Relaxed structures: Nb3SnC

Biaxial strain was applied to Nb3SnC in the (100) plane. Positive strain is tensile. Indices refer to the conventional cell of the ordered crystal (Cmcm). The atoms and the rest of the lattice relaxed, so that the only stress is the imposed one.

Nb3SnC (Cmcm), relaxed in PBEsol (VASP):
{"group": "Cmcm", "cell": {"a": 3.26, "b": 11.382, "c": 8.59}, "sites": [["C", "4a", 0, 0, 0], ["Nb", "4c", 0, 0.0329, 0.75], ["Nb", "8f", 0, 0.3779, 0.5437], ["Sn", "4c", 0, 0.2583, 0.25]]}

Nb3SnC (Cmcm), +1% biaxial strain in the (100) plane, relaxed in r2SCAN (VASP):
{"group": "Cmcm", "cell": {"a": 3.266, "b": 11.554, "c": 8.709}, "sites": [["C", "4a", 0, 0, 0], ["Nb", "4c", 0, 0.0314, 0.75], ["Nb", "8f", 0, 0.3784, 0.5437], ["Sn", "4c", 0, 0.2594, 0.25]]}

Nb3SnC (Cmcm), +1% biaxial strain in the (100) plane, relaxed in PBEsol (VASP):
{"group": "Cmcm", "cell": {"a": 3.219, "b": 11.494, "c": 8.676}, "sites": [["C", "4a", 0, 0, 0], ["Nb", "4c", 0, 0.0308, 0.75], ["Nb", "8f", 0, 0.3779, 0.5414], ["Sn", "4c", 0, 0.259, 0.25]]}

Nb3SnC (Cmcm), +2% biaxial strain in the (100) plane, relaxed in r2SCAN (VASP):
{"group": "Cmcm", "cell": {"a": 3.223, "b": 11.668, "c": 8.795}, "sites": [["C", "4a", 0, 0, 0], ["Nb", "4c", 0, 0.0296, 0.75], ["Nb", "8f", 0, 0.3784, 0.5409], ["Sn", "4c", 0, 0.2597, 0.25]]}

Nb3SnC (Cmcm), +2% biaxial strain in the (100) plane, relaxed in PBEsol (VASP):
{"group": "Cmcm", "cell": {"a": 3.183, "b": 11.608, "c": 8.762}, "sites": [["C", "4a", 0, 0, 0], ["Nb", "4c", 0, 0.0286, 0.75], ["Nb", "8f", 0, 0.378, 0.5395], ["Sn", "4c", 0, 0.2596, 0.25]]}

Nb3SnC (Cmcm), +3% biaxial strain in the (100) plane, relaxed in r2SCAN (VASP):
{"group": "Cmcm", "cell": {"a": 3.186, "b": 11.783, "c": 8.882}, "sites": [["C", "4a", 0, 0, 0], ["Nb", "4c", 0, 0.0275, 0.75], ["Nb", "8f", 0, 0.3786, 0.5391], ["Sn", "4c", 0, 0.2602, 0.25]]}

Nb3SnC (Cmcm), +3% biaxial strain in the (100) plane, relaxed in PBEsol (VASP):
{"group": "Cmcm", "cell": {"a": 3.147, "b": 11.722, "c": 8.848}, "sites": [["C", "4a", 0, 0, 0], ["Nb", "4c", 0, 0.0266, 0.75], ["Nb", "8f", 0, 0.378, 0.538], ["Sn", "4c", 0, 0.2601, 0.25]]}

Nb3SnC (Cmcm), +3% biaxial strain in the (100) plane, other dimensions held, relaxed in r2SCAN (VASP):
{"group": "Cmcm", "cell": {"a": 3.307, "b": 11.783, "c": 8.882}, "sites": [["C", "4a", 0, 0, 0], ["Nb", "4c", 0, 0.0288, 0.75], ["Nb", "8f", 0, 0.3814, 0.5441], ["Sn", "4c", 0, 0.2601, 0.25]]}

Nb3SnC (Cmcm), +3% biaxial strain in the (100) plane, other dimensions held, relaxed in PBEsol (VASP):
{"group": "Cmcm", "cell": {"a": 3.261, "b": 11.722, "c": 8.848}, "sites": [["C", "4a", 0, 0, 0], ["Nb", "4c", 0, 0.0287, 0.75], ["Nb", "8f", 0, 0.3806, 0.5411], ["Sn", "4c", 0, 0.2596, 0.25]]}
